Relaxed structures: Ru3WO8

Biaxial strain was applied to Ru3WO8 in the (0001) plane. Positive strain is tensile. Indices refer to the conventional cell of the ordered crystal (R-3). On the cubic axes of the simpler crystal in which Ru and W aren't told apart, (0001) is of the type {111}. The atoms and the rest of the lattice relaxed, so that the only stress is the imposed one.

Ru3WO8 (R-3), +0.8% biaxial strain in the (0001) plane, relaxed in PBEsol (VASP):
{"group": "R-3", "cell": {"a": 6.888, "c": 8.461}, "sites": [["O", "6c", 0, 0, 0.1522], ["O", "18f", 0.0345, 0.7711, 0.6161], ["Ru", "9d", 0, 0.5, 0.5], ["W", "3b", 0, 0, 0.5]]}

Ru3WO8 (R-3), +1.6% biaxial strain in the (0001) plane, relaxed in PBEsol (VASP):
{"group": "R-3", "cell": {"a": 6.943, "c": 8.39}, "sites": [["O", "6c", 0, 0, 0.1538], ["O", "18f", 0.0343, 0.264, 0.6151], ["Ru", "9d", 0, 0.5, 0.5], ["W", "3b", 0, 0, 0.5]]}

Ru3WO8 (R-3), +2.4% biaxial strain in the (0001) plane, relaxed in PBEsol (VASP):
{"group": "R-3", "cell": {"a": 6.997, "c": 8.314}, "sites": [["O", "6c", 0, 0, 0.1558], ["O", "18f", 0.0341, 0.2647, 0.614], ["Ru", "9d", 0, 0.5, 0.5], ["W", "3b", 0, 0, 0.5]]}

Ru3WO8 (R-3), +2.4% biaxial strain in the (0001) plane, other dimensions held, relaxed in PBEsol (VASP):
{"group": "R-3", "cell": {"a": 6.997, "c": 8.529}, "sites": [["O", "6c", 0, 0, 0.1538], ["O", "18f", 0.0362, 0.2635, 0.615], ["Ru", "9d", 0, 0.5, 0.5], ["W", "3b", 0, 0, 0.5]]}
